Ta3Bi4 (I4/mmm)

Ta3Bi4 was modelled from Zr3Sb4 (I4/mmm) by replacing Zr by Ta, then replacing Sb by Bi.

VASP relaxed the cell in r2SCAN, with PBE PAW potentials (Ta_pv, Bi_d), a 450 eV cutoff, Gaussian smearing of 0.1 eV. That geometry also served for the hybrid HSE06 (VASP). A copy was also relaxed with PBEsol (VASP) and the machine-learned potential MACE-MPA-0.

Computing times, on virtual CPUs of a shared Intel Xeon server
Method | k-points | One run
r2SCAN (VASP) | 11×11×11 | 2.8 min on 6 CPUs
PBEsol (VASP) | 11×11×11 | 4.7 min on 2 CPUs
MS-B86bl (VASP) | 11×11×11 | 4.7 min on 4 CPUs
MS2 (VASP) | 11×11×11 | 19 min on 2 CPUs
HSE06 (VASP) | 10×10×10 | 3.8 h on 16 CPUs
MACE-MPA-0 | n/a | under 1 s on 1 CPU
One run is the wall time to compute the 7-atom cell from scratch, at fixed geometry with those k-points, plus any analysis of its bands, orbitals and charges, which differs between methods. HSE06 (VASP) takes its exact exchange from every second k-point along each axis.

The cell's proportions changed by 41% as it relaxed. A machine-learned potential finds that this structure, once disturbed, distorts and gains at least 19 meV per atom. HSE06 tends to make a metal's bands too wide and its moments too large, so a GGA is often nearer to measurement. The density of states is a broadened average over interpolated bands, and can be 20% or more from the value at the Fermi level itself.

The crystal is tetragonal (I4/mmm). Its primitive cell in fractional coordinates:
a, b, c = 3.463, 3.463, 15.654 Å; α, β, γ = 96.35°, 83.65°, 90°
Ta 0 0 0
Ta 0.2727 0.7273 0.4547
Ta 0.7273 0.2727 0.5453
Bi 0.1701 0.8299 0.6599
Bi 0.8299 0.1701 0.3402
Bi 0.4405 0.5595 0.119
Bi 0.5595 0.4405 0.881

Property | Method and value
Formation energy (eV/atom) | r2SCAN gives 0.238, PBEsol gives 0.209, MACE-MPA-0 gives 0.182
Volume per atom (Å³) | r2SCAN gives 26.48, PBEsol gives 25.03, MACE-MPA-0 gives 26.68
Bulk modulus (GPa) | MACE-MPA-0 gives 26
Density of states at E_F (states/eV per atom) | r2SCAN gives 0.84, HSE06 gives 0.60, PBEsol gives 0.90

It has no band gap in r2SCAN, and the states at the Fermi level are mainly Ta d and Bi p. It has none in HSE06 either.

At 0 K, MACE-MPA-0 finds it unstable, with imaginary vibration in a supercell of 28 atoms (down to 71i cm⁻¹). In r2SCAN it is unstable against its elements.